Relaxed structures: HfPd5

In HfPd5 at 10 GPa, every Pd atom was replaced by Ni, Cu or Pt. Each began in the structure of HfPd5, and the atoms and the lattice relaxed at 10 GPa within its symmetry.

HfNi5 (F-43m), at 10 GPa, spin-polarized, relaxed in PBE (VASP):
{"group": "F-43m", "cell": {"a": 6.573}, "sites": [["Hf", "4a", 0, 0, 0], ["Ni", "4c", 0.25, 0.25, 0.25], ["Ni", "16e", 0.1241, 0.1241, 0.6241]]}

HfCu5 (F-43m), at 10 GPa, relaxed in PBE (VASP):
{"group": "F-43m", "cell": {"a": 6.736}, "sites": [["Cu", "4c", 0.25, 0.25, 0.25], ["Cu", "16e", 0.1244, 0.1244, 0.6244], ["Hf", "4a", 0, 0, 0]]}

HfPt5 (F-43m), at 10 GPa, relaxed in PBE (VASP):
{"group": "F-43m", "cell": {"a": 7.302}, "sites": [["Hf", "4a", 0, 0, 0], ["Pt", "4c", 0.25, 0.25, 0.25], ["Pt", "16e", 0.1247, 0.1247, 0.6247]]}
